Relaxed structures: HgZn3Se2Te2

A uniaxial stress strained HgZn3Se2Te2 along [11-20]. Positive strain is tensile. Indices refer to the conventional cell of the ordered crystal (P3m1). The atoms and the rest of the lattice relaxed, so that the only stress is the imposed one.

HgZn3Se2Te2 (P3m1), relaxed in BLYP (VASP):
{"group": "P3m1", "cell": {"a": 4.387, "c": 14.548}, "sites": [["Hg", "1b", "1/3", "2/3", 0.0192], ["Se", "1b", "1/3", "2/3", 0.2077], ["Se", "1c", "2/3", "1/3", 0.4342], ["Te", "1b", "1/3", "2/3", 0.6748], ["Te", "1c", "2/3", "1/3", 0.9277], ["Zn", "1b", "1/3", "2/3", 0.4866], ["Zn", "1c", "2/3", "1/3", 0.2596], ["Zn", "1c", "2/3", "1/3", 0.7403]]}

HgZn3Se2Te2 (P3m1), relaxed in N12 (VASP):
{"group": "P3m1", "cell": {"a": 4.222, "c": 14.005}, "sites": [["Hg", "1b", "1/3", "2/3", 0.02], ["Se", "1b", "1/3", "2/3", 0.2082], ["Se", "1c", "2/3", "1/3", 0.4344], ["Te", "1b", "1/3", "2/3", 0.6745], ["Te", "1c", "2/3", "1/3", 0.9278], ["Zn", "1b", "1/3", "2/3", 0.4858], ["Zn", "1c", "2/3", "1/3", 0.2589], ["Zn", "1c", "2/3", "1/3", 0.7403]]}

HgZn3Se2Te2 (P3m1), -1.5% uniaxial strain along [11-20], relaxed in r2SCAN (our DFT code):
{"group": "Cm", "cell": {"a": 7.372, "b": 4.166, "c": 14.091, "beta": 90.0}, "sites": [["Hg", "2a", 0.1664, 0.5, 0.9787], ["Se", "2a", 0.1637, 0.5, 0.7919], ["Se", "2a", 0.3365, 0, 0.5662], ["Te", "2a", 0.1634, 0.5, 0.3263], ["Te", "2a", 0.3369, 0, 0.0726], ["Zn", "2a", 0.1683, 0.5, 0.5143], ["Zn", "2a", 0.332, 0, 0.741], ["Zn", "2a", 0.3328, 0, 0.259]]}

HgZn3Se2Te2 (P3m1), -1.5% uniaxial strain along [11-20], relaxed in PBEsol (our DFT code):
{"group": "Cm", "cell": {"a": 7.322, "b": 4.136, "c": 13.99, "beta": 90.0}, "sites": [["Hg", "2a", 0.1663, 0.5, 0.0216], ["Se", "2a", 0.1635, 0.5, 0.208], ["Se", "2a", 0.3367, 0, 0.434], ["Te", "2a", 0.1633, 0.5, 0.6737], ["Te", "2a", 0.3371, 0, 0.9276], ["Zn", "2a", 0.1683, 0.5, 0.4854], ["Zn", "2a", 0.332, 0, 0.2587], ["Zn", "2a", 0.3328, 0, 0.7411]]}

HgZn3Se2Te2 (P3m1), -1.5% uniaxial strain along [11-20], relaxed in BLYP (VASP):
{"group": "Cm", "cell": {"a": 7.646, "b": 4.321, "c": 14.581, "beta": 90.03}, "sites": [["Hg", "2a", 0.1657, 0.5, 0.0197], ["Se", "2a", 0.1639, 0.5, 0.2076], ["Se", "2a", 0.3362, 0, 0.434], ["Te", "2a", 0.1642, 0.5, 0.6745], ["Te", "2a", 0.3363, 0, 0.9274], ["Zn", "2a", 0.1691, 0.5, 0.4867], ["Zn", "2a", 0.3312, 0, 0.2597], ["Zn", "2a", 0.3333, 0, 0.7405]]}

HgZn3Se2Te2 (P3m1), -1.5% uniaxial strain along [11-20], relaxed in N12 (VASP):
{"group": "Cm", "cell": {"a": 7.361, "b": 4.159, "c": 14.042, "beta": 90.01}, "sites": [["Hg", "2a", 0.1655, 0.5, 0.0205], ["Se", "2a", 0.1641, 0.5, 0.208], ["Se", "2a", 0.3364, 0, 0.4342], ["Te", "2a", 0.1638, 0.5, 0.6741], ["Te", "2a", 0.3364, 0, 0.9274], ["Zn", "2a", 0.1683, 0.5, 0.486], ["Zn", "2a", 0.3322, 0, 0.2592], ["Zn", "2a", 0.3332, 0, 0.7406]]}

HgZn3Se2Te2 (P3m1), +1.5% uniaxial strain along [11-20], relaxed in r2SCAN (our DFT code):
{"group": "Cm", "cell": {"a": 7.283, "b": 4.293, "c": 14.011, "beta": 90.01}, "sites": [["Hg", "2a", 0.3336, 0, 0.9798], ["Se", "2a", 0.1699, 0.5, 0.5657], ["Se", "2a", 0.3302, 0, 0.7915], ["Te", "2a", 0.1707, 0.5, 0.0717], ["Te", "2a", 0.3297, 0, 0.3256], ["Zn", "2a", 0.165, 0.5, 0.7415], ["Zn", "2a", 0.1657, 0.5, 0.2595], ["Zn", "2a", 0.3352, 0, 0.5147]]}

HgZn3Se2Te2 (P3m1), +1.5% uniaxial strain along [11-20], relaxed in PBEsol (our DFT code):
{"group": "Cm", "cell": {"a": 7.225, "b": 4.262, "c": 13.913, "beta": 90.01}, "sites": [["Hg", "2a", 0.3325, 0, 0.0205], ["Se", "2a", 0.1705, 0.5, 0.4345], ["Se", "2a", 0.3301, 0, 0.2084], ["Te", "2a", 0.1701, 0.5, 0.9285], ["Te", "2a", 0.33, 0, 0.6745], ["Zn", "2a", 0.1652, 0.5, 0.2582], ["Zn", "2a", 0.1662, 0.5, 0.7406], ["Zn", "2a", 0.3355, 0, 0.4849]]}

HgZn3Se2Te2 (P3m1), +1.5% uniaxial strain along [11-20], relaxed in BLYP (VASP):
{"group": "Cm", "cell": {"a": 7.553, "b": 4.452, "c": 14.512, "beta": 90.03}, "sites": [["Hg", "2a", 0.3328, 0, 0.0187], ["Se", "2a", 0.1695, 0.5, 0.4343], ["Se", "2a", 0.3305, 0, 0.2078], ["Te", "2a", 0.17, 0.5, 0.9281], ["Te", "2a", 0.3308, 0, 0.6751], ["Zn", "2a", 0.1642, 0.5, 0.2594], ["Zn", "2a", 0.1664, 0.5, 0.7402], ["Zn", "2a", 0.3358, 0, 0.4864]]}

HgZn3Se2Te2 (P3m1), +1.5% uniaxial strain along [11-20], relaxed in N12 (VASP):
{"group": "Cm", "cell": {"a": 7.266, "b": 4.286, "c": 13.967, "beta": 90.02}, "sites": [["Hg", "2a", 0.3322, 0, 0.0193], ["Se", "2a", 0.1701, 0.5, 0.4349], ["Se", "2a", 0.3304, 0, 0.2083], ["Te", "2a", 0.1697, 0.5, 0.9279], ["Te", "2a", 0.3304, 0, 0.6748], ["Zn", "2a", 0.165, 0.5, 0.2591], ["Zn", "2a", 0.1665, 0.5, 0.7398], ["Zn", "2a", 0.3357, 0, 0.4857]]}

HgZn3Se2Te2 (P3m1), +3% uniaxial strain along [11-20], relaxed in r2SCAN (our DFT code):
{"group": "Cm", "cell": {"a": 7.237, "b": 4.357, "c": 13.971, "beta": 90.02}, "sites": [["Hg", "2a", 0.3346, 0, 0.9803], ["Se", "2a", 0.1732, 0.5, 0.5655], ["Se", "2a", 0.3268, 0, 0.7913], ["Te", "2a", 0.1754, 0.5, 0.0714], ["Te", "2a", 0.3256, 0, 0.3252], ["Zn", "2a", 0.1628, 0.5, 0.7417], ["Zn", "2a", 0.1642, 0.5, 0.2597], ["Zn", "2a", 0.3372, 0, 0.5149]]}

HgZn3Se2Te2 (P3m1), +3% uniaxial strain along [11-20], relaxed in PBEsol (our DFT code):
{"group": "Cm", "cell": {"a": 7.178, "b": 4.325, "c": 13.87, "beta": 90.0}, "sites": [["Hg", "2a", 0.3323, 0, 0.02], ["Se", "2a", 0.1744, 0.5, 0.4347], ["Se", "2a", 0.3268, 0, 0.2086], ["Te", "2a", 0.1738, 0.5, 0.9288], ["Te", "2a", 0.3262, 0, 0.6748], ["Zn", "2a", 0.1635, 0.5, 0.258], ["Zn", "2a", 0.1652, 0.5, 0.7402], ["Zn", "2a", 0.3378, 0, 0.4847]]}

HgZn3Se2Te2 (P3m1), +3% uniaxial strain along [11-20], relaxed in BLYP (VASP):
{"group": "Cm", "cell": {"a": 7.511, "b": 4.518, "c": 14.474, "beta": 90.06}, "sites": [["Hg", "2a", 0.3328, 0, 0.0182], ["Se", "2a", 0.1727, 0.5, 0.4345], ["Se", "2a", 0.3274, 0, 0.2078], ["Te", "2a", 0.1733, 0.5, 0.9285], ["Te", "2a", 0.3279, 0, 0.6754], ["Zn", "2a", 0.1614, 0.5, 0.2593], ["Zn", "2a", 0.1656, 0.5, 0.74], ["Zn", "2a", 0.339, 0, 0.4863]]}

HgZn3Se2Te2 (P3m1), +3% uniaxial strain along [11-20], relaxed in N12 (VASP):
{"group": "Cm", "cell": {"a": 7.222, "b": 4.349, "c": 13.925, "beta": 90.01}, "sites": [["Hg", "2a", 0.3331, 0, 0.0188], ["Se", "2a", 0.173, 0.5, 0.4351], ["Se", "2a", 0.3274, 0, 0.2084], ["Te", "2a", 0.1743, 0.5, 0.9283], ["Te", "2a", 0.3265, 0, 0.6752], ["Zn", "2a", 0.1629, 0.5, 0.2589], ["Zn", "2a", 0.1653, 0.5, 0.7396], ["Zn", "2a", 0.3374, 0, 0.4856]]}

HgZn3Se2Te2 (P3m1), +3% uniaxial strain along [11-20], other dimensions held, relaxed in r2SCAN (our DFT code):
{"group": "Cm", "cell": {"a": 7.326, "b": 4.357, "c": 14.055, "beta": 90.0}, "sites": [["Hg", "2a", 0.334, 0, 0.0192], ["Se", "2a", 0.1709, 0.5, 0.4344], ["Se", "2a", 0.3289, 0, 0.2083], ["Te", "2a", 0.1724, 0.5, 0.9289], ["Te", "2a", 0.3284, 0, 0.675], ["Zn", "2a", 0.1638, 0.5, 0.2584], ["Zn", "2a", 0.1653, 0.5, 0.7404], ["Zn", "2a", 0.3362, 0, 0.4853]]}

HgZn3Se2Te2 (P3m1), +3% uniaxial strain along [11-20], other dimensions held, relaxed in PBEsol (our DFT code):
{"group": "Cm", "cell": {"a": 7.273, "b": 4.325, "c": 13.952, "beta": 90.0}, "sites": [["Hg", "2a", 0.3324, 0, 0.0195], ["Se", "2a", 0.1715, 0.5, 0.4346], ["Se", "2a", 0.329, 0, 0.2081], ["Te", "2a", 0.1714, 0.5, 0.9292], ["Te", "2a", 0.3289, 0, 0.6751], ["Zn", "2a", 0.1643, 0.5, 0.2581], ["Zn", "2a", 0.166, 0.5, 0.7405], ["Zn", "2a", 0.3363, 0, 0.4849]]}

HgZn3Se2Te2 (P3m1), +3% uniaxial strain along [11-20], other dimensions held, relaxed in BLYP (VASP):
{"group": "Cm", "cell": {"a": 7.597, "b": 4.518, "c": 14.547, "beta": 90.0}, "sites": [["Hg", "2a", 0.3326, 0, 0.0178], ["Se", "2a", 0.1709, 0.5, 0.4344], ["Se", "2a", 0.3293, 0, 0.2076], ["Te", "2a", 0.1712, 0.5, 0.9287], ["Te", "2a", 0.3297, 0, 0.6756], ["Zn", "2a", 0.1625, 0.5, 0.2594], ["Zn", "2a", 0.1659, 0.5, 0.7401], ["Zn", "2a", 0.3379, 0, 0.4865]]}

HgZn3Se2Te2 (P3m1), +3% uniaxial strain along [11-20], other dimensions held, relaxed in N12 (VASP):
{"group": "Cm", "cell": {"a": 7.313, "b": 4.349, "c": 14.004, "beta": 90.0}, "sites": [["Hg", "2a", 0.3324, 0, 0.0185], ["Se", "2a", 0.1706, 0.5, 0.4347], ["Se", "2a", 0.3299, 0, 0.2081], ["Te", "2a", 0.1713, 0.5, 0.9289], ["Te", "2a", 0.3292, 0, 0.6754], ["Zn", "2a", 0.1643, 0.5, 0.2587], ["Zn", "2a", 0.1662, 0.5, 0.74], ["Zn", "2a", 0.3361, 0, 0.4856]]}
